Relaxed structures: BaAs3

In BaAs3, a fraction x of the As atoms was replaced by Bi. Every composition used one cell of 8 atoms with 6 of these sites, and the atoms and the lattice relaxed.

Ba2BiAs5 (Cm), relaxed in PBEsol (VASP):
{"group": "Cm", "cell": {"a": 10.226, "b": 7.832, "c": 6.086, "beta": 113.02}, "sites": [["As", "2a", 0.0011, 0.5, 0.2348], ["As", "4b", 0.1523, 0.2098, 0.8134], ["As", "4b", 0.3573, 0.2626, 0.1919], ["Ba", "2a", 0.151, 0, 0.3135], ["Ba", "2a", 0.3361, 0.5, 0.6668], ["Bi", "2a", 0.4926, 0, 0.7744]]}

BaBi2As (C2/m), relaxed in PBEsol (VASP):
{"group": "C2/m", "cell": {"a": 10.957, "b": 8.316, "c": 6.414, "beta": 114.1}, "sites": [["As", "4i", 0.0165, 0.5, 0.203], ["Ba", "4i", 0.1852, 0, 0.3374], ["Bi", "8j", 0.1191, 0.2171, 0.7899]]}

Ba2Bi5As (Cm), relaxed in PBEsol (VASP):
{"group": "Cm", "cell": {"a": 11.041, "b": 8.437, "c": 6.506, "beta": 113.7}, "sites": [["As", "2a", 0.0174, 0.5, 0.2335], ["Ba", "2a", 0.1681, 0, 0.3097], ["Ba", "2a", 0.3199, 0.5, 0.6681], ["Bi", "2a", 0.4771, 0, 0.7863], ["Bi", "4b", 0.1333, 0.202, 0.7846], ["Bi", "4b", 0.3754, 0.2783, 0.2166]]}

BaBi3 (C2/m), relaxed in r2SCAN (VASP):
{"group": "C2/m", "cell": {"a": 11.24, "b": 8.744, "c": 6.749, "beta": 112.51}, "sites": [["Ba", "4i", 0.1652, 0, 0.3103], ["Bi", "4i", 0.0202, 0.5, 0.2344], ["Bi", "8j", 0.1384, 0.2119, 0.7902]]}

BaBi3 (C2/m), relaxed in PBEsol (VASP):
{"group": "C2/m", "cell": {"a": 11.057, "b": 8.477, "c": 6.625, "beta": 112.67}, "sites": [["Ba", "4i", 0.1641, 0, 0.3069], ["Bi", "4i", 0.0269, 0.5, 0.2415], ["Bi", "8j", 0.1392, 0.2044, 0.783]]}
